Relaxed structures: In2Te3

In In2Te3, one In atom in 14 was replaced by P, Sc or Re. All runs used one cell of 35 atoms, in which the atoms and the lattice relaxed.

P substituting for In in In2Te3 (R-3m), 1 in 14, relaxed in r2SCAN+rVV10:
{"group": "R3", "cell": {"a": 11.23, "c": 30.704}, "sites": [["In", "3a", 0, 0, 0.889], ["In", "9b", 0.0537, 0.7949, 0.5475], ["In", "9b", 0.0621, 0.8227, 0.3495], ["In", "9b", 0.1382, 0.4081, 0.6844], ["In", "9b", 0.1414, 0.4312, 0.8904], ["P", "3a", 0, 0, 0.6959], ["Te", "3a", 0, 0, 0.0581], ["Te", "3a", 0, 0, 0.2862], ["Te", "3a", 0, 0, 0.5139], ["Te", "9b", 0.0192, 0.7867, 0.9494], ["Te", "9b", 0.0339, 0.819, 0.7359], ["Te", "9b", 0.042, 0.8153, 0.1706], ["Te", "9b", 0.1254, 0.4053, 0.2882], ["Te", "9b", 0.1344, 0.4343, 0.5034], ["Te", "9b", 0.1544, 0.4207, 0.0665]]}

P substituting for In in In2Te3 (R-3m), 1 in 14, relaxed in rVV10 (doubtful: it relaxed to a cell whose proportions differ from the given one's by over 8%):
{"group": "R3", "cell": {"a": 11.531, "c": 29.186}, "sites": [["In", "3a", 0, 0, 0.8857], ["In", "9b", 0.0443, 0.8062, 0.5514], ["In", "9b", 0.0552, 0.8123, 0.3527], ["In", "9b", 0.1401, 0.4334, 0.8849], ["In", "9b", 0.1415, 0.4263, 0.685], ["P", "3a", 0, 0, 0.6963], ["Te", "3a", 0, 0, 0.0718], ["Te", "3a", 0, 0, 0.2847], ["Te", "3a", 0, 0, 0.4989], ["Te", "9b", 0.0403, 0.8048, 0.1635], ["Te", "9b", 0.042, 0.805, 0.9532], ["Te", "9b", 0.0448, 0.826, 0.7397], ["Te", "9b", 0.1383, 0.4197, 0.2845], ["Te", "9b", 0.141, 0.4267, 0.4998], ["Te", "9b", 0.1469, 0.4257, 0.0729]]}

Sc substituting for In in In2Te3 (R-3m), 1 in 14, relaxed in r2SCAN+rVV10:
{"group": "R3", "cell": {"a": 11.269, "c": 29.605}, "sites": [["In", "3a", 0, 0, 0.7437], ["In", "9b", 0.0469, 0.8047, 0.2099], ["In", "9b", 0.0483, 0.8089, 0.4101], ["In", "9b", 0.1411, 0.4221, 0.5431], ["In", "9b", 0.1517, 0.4319, 0.7425], ["Sc", "3a", 0, 0, 0.538], ["Te", "3a", 0, 0, 0.1416], ["Te", "3a", 0, 0, 0.3603], ["Te", "3a", 0, 0, 0.924], ["Te", "9b", 0.0451, 0.8156, 0.5936], ["Te", "9b", 0.0473, 0.8047, 0.8096], ["Te", "9b", 0.0543, 0.8125, 0.0251], ["Te", "9b", 0.141, 0.4296, 0.3605], ["Te", "9b", 0.1424, 0.4301, 0.9258], ["Te", "9b", 0.1438, 0.4339, 0.144]]}

Sc substituting for In in In2Te3 (R-3m), 1 in 14, relaxed in rVV10:
{"group": "R3", "cell": {"a": 11.579, "c": 29.172}, "sites": [["In", "3a", 0, 0, 0.2573], ["In", "9b", 0.0508, 0.2423, 0.1221], ["In", "9b", 0.0546, 0.2352, 0.9261], ["In", "9b", 0.1384, 0.7132, 0.4553], ["In", "9b", 0.1432, 0.7138, 0.258], ["Sc", "3a", 0, 0, 0.4612], ["Te", "3a", 0, 0, 0.071], ["Te", "3a", 0, 0, 0.6443], ["Te", "3a", 0, 0, 0.8583], ["Te", "9b", 0.0434, 0.2288, 0.5222], ["Te", "9b", 0.045, 0.2366, 0.7369], ["Te", "9b", 0.046, 0.2375, 0.3095], ["Te", "9b", 0.1414, 0.7171, 0.8568], ["Te", "9b", 0.1463, 0.7221, 0.6452], ["Te", "9b", 0.1513, 0.7115, 0.0705]]}

Re substituting for In in In2Te3 (R-3m), 1 in 14, relaxed in r2SCAN+rVV10:
35
Lattice="-2.1385 -11.1042 -0.0009 -10.687 -3.7024 0.001 -2.1355 6.1676 -9.8102" pbc="T T T"
Te -8.577 -4.658 -9.613
Te -10.441 -1.361 -9.613
Te -6.651 -1.393 -9.615
In -10.633 -6.264 -7.85
In -6.439 -6.275 -7.901
Re -8.556 -2.469 -7.851
In -12.904 -2.4 -7.899
In -6.316 1.264 -7.899
In -4.228 -2.369 -7.849
In -10.802 1.229 -7.85
Te -10.534 -3.592 -6.613
Te -6.593 -3.624 -6.62
Te -8.535 -0.194 -6.617
Te -12.829 -7.404 -6.37
Te -8.539 -7.441 -6.313
Te -4.318 -7.399 -6.314
Te -4.255 0.032 -6.312
Te -6.416 -8.636 -3.471
Te -10.555 -8.565 -3.393
Te -4.286 -5.088 -3.396
Te -8.492 -4.91 -3.428
Te -10.699 -1.302 -3.429
Te -6.468 -1.194 -3.426
Te -2.273 -1.151 -3.396
In -1.972 -6.179 -2.071
In -10.769 -6.015 -2.072
In -4.371 -2.612 -2.065
In -8.443 -9.853 -1.873
In -4.348 -9.785 -1.872
In -6.456 -6.272 -1.872
In -8.553 -2.468 -1.891
Te -10.851 -11.087 -0.019
Te -10.634 -3.848 -0.02
Te -2.147 -3.7 -0.03
Te -6.329 -3.579 -0.019

Re substituting for In in In2Te3 (R-3m), 1 in 14, relaxed in rVV10:
35
Lattice="-2.1943 -11.4016 0.0003 -10.9712 -3.8006 0 -2.1943 6.3345 -9.6158" pbc="T T T"
Te -8.814 -4.765 -9.417
Te -10.699 -1.39 -9.417
Te -6.834 -1.445 -9.417
In -10.96 -6.367 -7.654
In -6.597 -6.379 -7.69
In -13.206 -2.503 -7.691
Re -8.782 -2.534 -7.676
In -4.374 -2.501 -7.653
In -11.015 1.269 -7.654
In -6.545 1.283 -7.691
Te -6.832 -3.689 -6.305
Te -10.759 -3.645 -6.306
Te -8.757 -0.266 -6.306
Te -13.171 -7.601 -6.106
Te -8.774 -7.62 -6.104
Te -4.415 -7.599 -6.104
Te -4.382 0.018 -6.104
Te -6.589 -8.867 -3.506
Te -10.864 -8.83 -3.485
Te -4.418 -5.184 -3.486
Te -8.765 -5.046 -3.47
Te -10.968 -1.293 -3.47
Te -6.616 -1.261 -3.47
Te -2.289 -1.187 -3.486
In -2.061 -6.301 -2.055
In -11.075 -6.23 -2.057
In -4.436 -2.67 -2.057
In -8.717 -10.129 -1.909
In -4.432 -10.08 -1.91
In -6.617 -6.393 -1.91
In -8.783 -2.533 -1.91
Te -11.084 -11.389 -0.002
Te -10.935 -3.901 -0.003
Te -2.2 -3.801 -0.049
Te -6.523 -3.714 -0.003
